Relaxed structures: Ti2Cl3I3

In Ti2Cl3I3, one Ti atom in 8 was replaced by Ru, Sn or Pb. All runs used one cell of 32 atoms, in which the atoms and the lattice relaxed.

Ti2Cl3I3 (Amm2), spin-polarized, relaxed in r2SCAN+D3(BJ) (doubtful: the cell's symmetry or starting geometry may have kept it from a lower structure):
{"group": "Amm2", "cell": {"a": 5.999, "b": 11.772, "c": 6.981}, "sites": [["Cl", "2b", 0.5, 0, 0.7322], ["Cl", "4d", 0, 0.14, 0.8438], ["I", "2a", 0, 0, 0.3348], ["I", "4e", 0.5, 0.1711, 0.1476], ["Ti", "4c", 0.2272, 0, 0.9981]]}

Ru substituting for Ti in Ti2Cl3I3 (Amm2), 1 in 8, spin-polarized, relaxed in r2SCAN+D3(BJ) (doubtful):
32
Lattice="6.093 0 -6.9371 6.0752 0 6.9218 0 -11.7341 0" pbc="T T T"
I 6.077 0 -4.628
Cl 6.083 -7.497 -4.534
Cl 6.083 -4.237 -4.534
Ti 4.595 -5.867 -3.51
Ti 7.577 -5.867 -3.509
I 3.045 -7.902 -2.445
I 9.123 -7.899 -2.442
I 3.045 -3.832 -2.445
I 9.123 -3.835 -2.442
Cl 3.179 0 -1.854
Cl 9.075 0 -1.837
I 6.082 -5.867 -1.176
Cl 6.108 -10.061 -1.079
Cl 6.108 -1.673 -1.079
Ti 1.47 0 -0.051
Ti 4.826 0 -0.061
Ru 7.478 0 -0.001
Ti 10.678 0 -0.002
I 3.113 -9.762 1.019
I 9.017 -9.803 1.05
I 3.113 -1.972 1.019
I 9.017 -1.931 1.05
Cl 3.032 -5.867 1.529
Cl 9.116 -5.867 1.516
I 6.114 0 2.3
Cl 6.072 -7.494 2.402
Cl 6.072 -4.24 2.402
Ti 4.58 -5.867 3.428
Ti 7.566 -5.867 3.419
I 6.081 -5.867 5.757
Cl 6.022 -10.105 5.882
Cl 6.022 -1.629 5.882

Ru substituting for Ti in Ti2Cl3I3 (Amm2), 1 in 8, spin-polarized, relaxed in rVV10 (doubtful):
32
Lattice="6.0205 0 -6.8978 6.01 0 6.8888 0 -11.6168 0" pbc="T T T"
Cl 6.021 -7.45 -4.543
Cl 6.021 -4.166 -4.543
I 6.046 0 -4.525
Ti 4.569 -5.808 -3.461
Ti 7.472 -5.808 -3.449
I 3.015 -7.874 -2.428
I 9.024 -7.872 -2.404
I 3.015 -3.743 -2.428
I 9.024 -3.745 -2.404
Cl 3.019 0 -1.903
Cl 9.018 0 -1.867
Cl 5.998 -9.921 -1.154
Cl 5.998 -1.696 -1.154
I 6.013 -5.808 -1.095
Ti 4.707 0 -0.069
Ti 1.403 0 -0.001
Ru 7.376 0 -0.017
Ti 10.68 0 -0.004
I 3.044 -9.584 1.025
I 3.044 -2.033 1.025
I 8.925 -9.668 1.059
I 8.925 -1.949 1.059
Cl 3.006 -5.808 1.522
Cl 9.02 -5.808 1.501
I 6.01 0 2.345
Cl 6.008 -7.448 2.359
Cl 6.008 -4.169 2.359
Ti 4.56 -5.808 3.448
Ti 7.463 -5.808 3.43
Cl 6.013 -9.937 5.819
I 6.026 -5.808 5.801
Cl 6.013 -1.68 5.819

Sn substituting for Ti in Ti2Cl3I3 (Amm2), 1 in 8, spin-polarized, relaxed in r2SCAN+D3(BJ) (doubtful: the cells may differ in a second way, such as a distortion that only some of them made, so their differences needn't come from the stated change):
32
Lattice="6.5539 0 -6.9587 6.416 0 6.8383 0 -11.6964 0" pbc="T T T"
I 6.822 0 -4.565
Cl 6.331 -7.458 -4.489
Cl 6.331 -4.238 -4.489
Ti 4.735 -5.848 -3.572
Ti 7.87 -5.848 -3.499
I 3.054 -7.823 -2.445
I 9.514 -7.809 -2.447
I 3.054 -3.873 -2.445
I 9.514 -3.887 -2.447
Cl 10.852 0 -2.271
Cl 3.145 0 -1.893
Cl 6.013 -9.962 -1.258
Cl 6.013 -1.734 -1.258
I 6.301 -5.848 -1.231
Sn 8.342 0 -0.593
Ti 4.897 0 -0.211
Ti 11.805 0 -0.192
Ti 1.855 0 0.129
I 10.145 -9.734 0.846
I 10.145 -1.962 0.846
I 3.42 -9.753 1.21
I 3.42 -1.943 1.21
Cl 9.375 -5.848 1.507
Cl 2.899 -5.848 1.599
I 6.745 0 1.911
Cl 6.236 -7.457 2.427
Cl 6.236 -4.239 2.427
Ti 4.665 -5.848 3.367
Ti 7.821 -5.848 3.385
I 6.268 -5.848 5.678
Cl 6.841 -10.003 6.051
Cl 6.841 -1.693 6.051

Sn substituting for Ti in Ti2Cl3I3 (Amm2), 1 in 8, spin-polarized, relaxed in rVV10 (doubtful):
32
Lattice="6.4405 0 -6.8665 6.357 0 6.7967 0 -11.5969 0" pbc="T T T"
Cl 6.244 -7.459 -4.47
Cl 6.244 -4.138 -4.47
I 6.693 0 -4.446
Ti 4.791 -5.798 -3.441
Ti 7.649 -5.798 -3.415
I 3.066 -7.799 -2.398
I 3.066 -3.798 -2.398
I 9.37 -7.779 -2.346
I 9.37 -3.818 -2.346
Cl 10.671 0 -2.224
Cl 3.097 0 -1.962
Cl 5.921 -9.862 -1.242
Cl 5.921 -1.735 -1.242
I 6.196 -5.798 -1.078
Sn 8.185 0 -0.645
Ti 4.702 0 -0.15
Ti 11.712 0 -0.12
Ti 1.789 0 0.082
I 10 -9.626 0.912
I 10 -1.97 0.912
I 3.334 -9.599 1.206
I 3.334 -1.998 1.206
Cl 9.448 -5.798 1.5
Cl 2.902 -5.798 1.584
I 6.611 0 1.968
Cl 6.175 -7.427 2.405
Cl 6.175 -4.17 2.405
Ti 4.619 -5.798 3.409
Ti 7.777 -5.798 3.36
I 6.22 -5.798 5.7
Cl 6.737 -9.857 5.939
Cl 6.737 -1.74 5.939

Pb substituting for Ti in Ti2Cl3I3 (Amm2), 1 in 8, spin-polarized, relaxed in r2SCAN+D3(BJ) (doubtful: the cells may differ in a second way, such as a distortion that only some of them made, so their differences needn't come from the stated change):
32
Lattice="6.5706 0 -6.9842 6.4069 0 6.8401 0 -11.6952 0" pbc="T T T"
I 6.862 0 -4.576
Cl 6.338 -7.456 -4.496
Cl 6.338 -4.239 -4.496
Ti 4.738 -5.848 -3.581
Ti 7.873 -5.848 -3.508
I 3.056 -7.823 -2.456
I 9.523 -7.809 -2.459
I 3.056 -3.872 -2.456
I 9.523 -3.886 -2.459
Cl 10.874 0 -2.306
Cl 3.148 0 -1.885
Cl 6.003 -9.958 -1.3
Cl 6.003 -1.737 -1.3
I 6.305 -5.848 -1.239
Pb 8.344 0 -0.746
Ti 4.911 0 -0.195
Ti 11.81 0 -0.194
Ti 1.862 0 0.13
I 10.184 -9.722 0.835
I 10.184 -1.973 0.835
I 3.429 -9.742 1.198
I 3.429 -1.953 1.198
Cl 9.363 -5.848 1.503
Cl 2.884 -5.848 1.613
I 6.739 0 1.897
Cl 6.222 -7.456 2.429
Cl 6.222 -4.239 2.429
Ti 4.658 -5.848 3.374
Ti 7.812 -5.848 3.383
I 6.265 -5.848 5.682
Cl 6.834 -10.01 6.054
Cl 6.834 -1.685 6.054

Pb substituting for Ti in Ti2Cl3I3 (Amm2), 1 in 8, spin-polarized, relaxed in rVV10 (doubtful):
32
Lattice="6.4578 0 -6.8872 6.366 0 6.8099 0 -11.5874 0" pbc="T T T"
Cl 6.23 -7.448 -4.471
Cl 6.23 -4.139 -4.471
I 6.728 0 -4.447
Ti 4.767 -5.794 -3.439
Ti 7.64 -5.794 -3.416
I 3.06 -7.803 -2.407
I 3.06 -3.785 -2.407
I 9.371 -7.767 -2.348
I 9.371 -3.82 -2.348
Cl 10.763 0 -2.258
Cl 3.107 0 -1.942
Cl 5.911 -9.839 -1.269
Cl 5.911 -1.748 -1.269
I 6.183 -5.794 -1.081
Pb 8.22 0 -0.794
Ti 4.735 0 -0.128
Ti 11.751 0 -0.111
Ti 1.812 0 0.098
I 10.048 -9.615 0.9
I 10.048 -1.972 0.9
I 3.358 -9.586 1.218
I 3.358 -2.001 1.218
Cl 9.429 -5.794 1.494
Cl 2.875 -5.794 1.609
I 6.643 0 1.942
Cl 6.18 -7.418 2.411
Cl 6.18 -4.17 2.411
Ti 4.626 -5.794 3.402
Ti 7.802 -5.794 3.367
I 6.238 -5.794 5.703
Cl 6.769 -9.847 5.977
Cl 6.769 -1.741 5.977
